Relaxed structures: Tl3SbS3

Shear strain was applied to Tl3SbS3 between [0001] and [1-100]. The strain is the decrease of the right angle between them, in hundredths of a radian. Indices refer to the conventional cell of the ordered crystal (R3m). Only the atoms relaxed in the strained cells.

Tl3SbS3 (R3m), relaxed in PBEsol (GPAW):
{"group": "R3m", "cell": {"a": 9.344, "c": 7.353}, "sites": [["S", "9b", 0.2009, 0.4018, 0.8297], ["Sb", "3a", 0, 0, 0], ["Tl", "9b", 0.2065, 0.413, 0.2372]]}

Tl3SbS3 (R3m), +2.25% shear strain between [0001] and [1-100], relaxed in PBEsol (GPAW):
{"group": "Cm", "cell": {"a": 7.371, "b": 9.346, "c": 5.876, "beta": 113.69}, "sites": [["S", "2a", 0.4684, 0.5, 0.5717], ["S", "4b", 0.2712, 0.3011, 0.9696], ["Sb", "2a", 0.4982, 0.5, 0.0034], ["Tl", "2a", 0.0574, 0.5, 0.1753], ["Tl", "4b", 0.3665, 0.1903, 0.5549]]}

Tl3SbS3 (R3m), +4.5% shear strain between [0001] and [1-100], relaxed in PBEsol (GPAW):
{"group": "Cm", "cell": {"a": 7.453, "b": 9.346, "c": 5.826, "beta": 114.06}, "sites": [["S", "2a", 0.4674, 0.5, 0.5715], ["S", "4b", 0.2713, 0.3008, 0.9695], ["Sb", "2a", 0.4963, 0.5, 0.007], ["Tl", "2a", 0.0588, 0.5, 0.175], ["Tl", "4b", 0.3672, 0.1902, 0.5535]]}

Tl3SbS3 (R3m), +6.75% shear strain between [0001] and [1-100], relaxed in PBEsol (GPAW):
{"group": "Cm", "cell": {"a": 7.534, "b": 9.346, "c": 5.777, "beta": 114.45}, "sites": [["S", "2a", 0.4668, 0.5, 0.5718], ["S", "4b", 0.2712, 0.3006, 0.9689], ["Sb", "2a", 0.4944, 0.5, 0.0108], ["Tl", "2a", 0.0604, 0.5, 0.1751], ["Tl", "4b", 0.3677, 0.1901, 0.552]]}
